Relaxed structures: Pb3SnS4

In Pb3SnS4, every Sn atom was replaced by Mg, Zn, Ge or Cd. Each began in the structure of Pb3SnS4, and the atoms and the lattice relaxed within its symmetry.

Pb3SnS4 (Pmn21), relaxed in HSE06 (VASP):
{"group": "Pmn2_1", "cell": {"a": 11.87, "b": 6.139, "c": 5.993}, "sites": [["Pb", "2a", 0, 0.2318, 0.0046], ["Pb", "4b", 0.25, 0.7687, 0.9897], ["S", "2a", 0, 0.1861, 0.4784], ["S", "2a", 0, 0.7832, 0.954], ["S", "4b", 0.2493, 0.7832, 0.5092], ["Sn", "2a", 0, 0.768, 0.513]]}

Pb3SnS4 (Pmn21), relaxed in PBEsol (VASP):
{"group": "Pmn2_1", "cell": {"a": 11.767, "b": 5.872, "c": 5.875}, "sites": [["Pb", "2a", 0, 0.2488, 0.9977], ["Pb", "4b", 0.2499, 0.2498, 0.4971], ["S", "2a", 0, 0.2241, 0.4911], ["S", "2a", 0, 0.7529, 0.9662], ["S", "4b", 0.2473, 0.7528, 0.4973], ["Sn", "2a", 0, 0.7589, 0.504]]}

Pb3MgS4 (Pmn21), relaxed in PBEsol (VASP):
{"group": "Pmn2_1", "cell": {"a": 11.447, "b": 5.814, "c": 5.813}, "sites": [["Mg", "2a", 0, 0.7881, 0.5271], ["Pb", "2a", 0, 0.2507, 0.9929], ["Pb", "4b", 0.25, 0.7488, 0.993], ["S", "2a", 0, 0.2313, 0.4918], ["S", "2a", 0, 0.7565, 0.9709], ["S", "4b", 0.2257, 0.7496, 0.4896]]}

Pb3MgS4 (Pmn21), relaxed in r2SCAN (VASP):
{"group": "Pmn2_1", "cell": {"a": 11.528, "b": 5.907, "c": 5.902}, "sites": [["Mg", "2a", 0, 0.7999, 0.536], ["Pb", "2a", 0, 0.2475, 0.9943], ["Pb", "4b", 0.25, 0.7477, 0.9937], ["S", "2a", 0, 0.2261, 0.4905], ["S", "2a", 0, 0.7646, 0.9644], ["S", "4b", 0.2238, 0.7495, 0.4877]]}

Pb3ZnS4 (Pmn21), unstable to distortion according to a learned potential, relaxed in PBEsol (VASP):
{"group": "Pmn2_1", "cell": {"a": 11.25, "b": 5.872, "c": 5.886}, "sites": [["Pb", "2a", 0, 0.2488, 0.9965], ["Pb", "4b", 0.2497, 0.7453, 0.9995], ["S", "2a", 0, 0.2173, 0.4678], ["S", "2a", 0, 0.7727, 0.9506], ["S", "4b", 0.2163, 0.7485, 0.487], ["Zn", "2a", 0, 0.8314, 0.56]]}

Pb3ZnS4 (Pmn21), unstable to distortion according to a learned potential, relaxed in r2SCAN (VASP):
{"group": "Pmn2_1", "cell": {"a": 11.314, "b": 5.986, "c": 5.998}, "sites": [["Pb", "2a", 0, 0.2449, 0.0044], ["Pb", "4b", 0.2496, 0.7431, 0.0041], ["S", "2a", 0, 0.2105, 0.46], ["S", "2a", 0, 0.7898, 0.9462], ["S", "4b", 0.2147, 0.7433, 0.4847], ["Zn", "2a", 0, 0.8332, 0.5597]]}

Pb3GeS4 (Pmn21), unstable to distortion according to a learned potential, relaxed in PBEsol (VASP):
{"group": "Pmn2_1", "cell": {"a": 11.594, "b": 5.85, "c": 5.851}, "sites": [["Ge", "2a", 0, 0.7778, 0.5222], ["Pb", "2a", 0, 0.2497, 0.0023], ["Pb", "4b", 0.2499, 0.7504, 0.9999], ["S", "2a", 0, 0.1921, 0.4914], ["S", "2a", 0, 0.761, 0.9367], ["S", "4b", 0.2427, 0.7537, 0.4977]]}

Pb3GeS4 (Pmn21), unstable to distortion according to a learned potential, relaxed in r2SCAN (VASP):
{"group": "Pmn2_1", "cell": {"a": 11.749, "b": 5.947, "c": 5.933}, "sites": [["Ge", "2a", 0, 0.7817, 0.5256], ["Pb", "2a", 0, 0.2474, 0.0047], ["Pb", "4b", 0.2497, 0.7534, 0.9989], ["S", "2a", 0, 0.1824, 0.4893], ["S", "2a", 0, 0.7693, 0.9299], ["S", "4b", 0.2455, 0.7579, 0.5002]]}

Pb3CdS4 (Pmn21), relaxed in PBEsol (VASP):
{"group": "Pmn2_1", "cell": {"a": 11.503, "b": 5.825, "c": 5.831}, "sites": [["Cd", "2a", 0, 0.7759, 0.5191], ["Pb", "2a", 0, 0.2529, 0.9954], ["Pb", "4b", 0.25, 0.2511, 0.4931], ["S", "2a", 0, 0.2435, 0.4864], ["S", "2a", 0, 0.75, 0.9831], ["S", "4b", 0.2311, 0.7485, 0.4888]]}

Pb3CdS4 (Pmn21), relaxed in r2SCAN (VASP):
{"group": "Pmn2_1", "cell": {"a": 11.62, "b": 5.906, "c": 5.919}, "sites": [["Cd", "2a", 0, 0.781, 0.5244], ["Pb", "2a", 0, 0.2536, 0.9994], ["Pb", "4b", 0.2499, 0.748, 0.9948], ["S", "2a", 0, 0.2393, 0.4795], ["S", "2a", 0, 0.7463, 0.9791], ["S", "4b", 0.2309, 0.7467, 0.488]]}

Pb3ZnS4 (Pmn21), held on the lattice of Pb3SnS4, relaxed in HSE06 (VASP):
{"group": "Pmn2_1", "cell": {"a": 11.869, "b": 6.138, "c": 5.99}, "sites": [["Pb", "2a", 0, 0.2288, 0.0095], ["Pb", "4b", 0.2495, 0.7457, 0.9988], ["S", "2a", 0, 0.205, 0.4622], ["S", "2a", 0, 0.79, 0.949], ["S", "4b", 0.2145, 0.7466, 0.4834], ["Zn", "2a", 0, 0.8393, 0.5629]]}

Pb3ZnS4 (Pmn21), held on the lattice of Pb3SnS4, relaxed in PBEsol (VASP):
{"group": "Pmn2_1", "cell": {"a": 11.768, "b": 5.873, "c": 5.875}, "sites": [["Pb", "2a", 0, 0.2454, 0.9971], ["Pb", "4b", 0.2498, 0.7472, 0.9933], ["S", "2a", 0, 0.2164, 0.4743], ["S", "2a", 0, 0.7592, 0.952], ["S", "4b", 0.2155, 0.7501, 0.4863], ["Zn", "2a", 0, 0.8329, 0.5653]]}

Pb3ZnS4 (Pmn21), held on the lattice of Pb3SnS4, relaxed in r2SCAN (VASP):
{"group": "Pmn2_1", "cell": {"a": 11.897, "b": 5.993, "c": 5.974}, "sites": [["Pb", "2a", 0, 0.2376, 0.0066], ["Pb", "4b", 0.2495, 0.7466, 0.9965], ["S", "2a", 0, 0.2117, 0.4661], ["S", "2a", 0, 0.7775, 0.9484], ["S", "4b", 0.2145, 0.7485, 0.4843], ["Zn", "2a", 0, 0.8379, 0.5654]]}
